Relaxed structures: IrAl3

Films of IrAl3 were cut with (001) or (010) faces. Each has the bulk's composition, and bare surfaces. The in-plane lattice was held at the bulk's, and all atoms relaxed.

IrAl3 (Cmcm), relaxed in r2SCAN (VASP):
{"group": "Cmcm", "cell": {"a": 2.989, "b": 9.473, "c": 8.423}, "sites": [["Al", "4c", 0, 0.0379, 0.25], ["Al", "8f", 0, 0.3656, 0.0323], ["Ir", "4c", 0, 0.2398, 0.75]]}

IrAl3 (Cmcm), relaxed in PBEsol (VASP):
{"group": "Cmcm", "cell": {"a": 2.998, "b": 9.46, "c": 8.436}, "sites": [["Al", "4c", 0, 0.0389, 0.25], ["Al", "8f", 0, 0.3655, 0.0324], ["Ir", "4c", 0, 0.2389, 0.75]]}

The (001) surface of IrAl3 (Cmcm), 12.7 Å film, relaxed in r2SCAN (VASP):
12
Lattice="2.989 0 0 -1.4945 4.7363 0 0 0 25.1082" pbc="T T F"
Al 1.494 1.425 6.522
Al 1.494 4.308 8.3
Ir 0 2.248 8.385
Al 1.494 1.239 10.186
Al 0 3.448 10.723
Al 0 0.338 12.554
Ir 1.494 2.449 12.554
Al 0 3.448 14.385
Al 1.494 1.239 14.922
Ir 0 2.248 16.724
Al 1.494 4.308 16.808
Al 1.494 1.425 18.587

The (001) surface of IrAl3 (Cmcm), 12.7 Å film, relaxed in PBEsol (VASP):
12
Lattice="2.9981 0 0 -1.4991 4.7298 0 0 0 25.1082" pbc="T T F"
Al 1.499 1.423 6.523
Al 1.499 4.297 8.262
Ir 0 2.242 8.388
Al 1.499 1.236 10.183
Al 0 3.441 10.719
Al 0 0.35 12.554
Ir 1.499 2.456 12.554
Al 0 3.441 14.39
Al 1.499 1.236 14.926
Ir 0 2.242 16.72
Al 1.499 4.297 16.847
Al 1.499 1.423 18.585

The (010) surface of IrAl3 (Cmcm), 9.5 Å film, relaxed in r2SCAN (VASP):
16
Lattice="8.4223 0 0 0 2.989 0 0 0 21.7232" pbc="T T F"
Al 6.317 0 6.692
Al 0.271 1.494 7.261
Al 3.94 1.494 7.261
Ir 2.106 0 8.336
Ir 6.317 1.494 8.784
Al 4.438 0 9.535
Al 8.196 0 9.535
Al 2.106 1.494 10.405
Al 6.317 1.494 11.318
Al 0.227 0 12.188
Al 3.984 0 12.188
Ir 2.106 1.494 12.939
Ir 6.317 0 13.387
Al 4.482 1.494 14.462
Al 8.151 1.494 14.462
Al 2.106 0 15.031

The (010) surface of IrAl3 (Cmcm), 9.5 Å film, relaxed in PBEsol (VASP):
16
Lattice="8.4361 0 0 0 2.9981 0 0 0 21.7232" pbc="T T F"
Al 6.327 0 6.695
Al 0.281 1.499 7.262
Al 3.938 1.499 7.262
Ir 2.109 0 8.339
Ir 6.327 1.499 8.786
Al 4.448 0 9.536
Al 8.206 0 9.536
Al 2.109 1.499 10.403
Al 6.327 1.499 11.321
Al 0.23 0 12.188
Al 3.988 0 12.188
Ir 2.109 1.499 12.937
Ir 6.327 0 13.384
Al 4.499 1.499 14.462
Al 8.156 1.499 14.462
Al 2.109 0 15.029
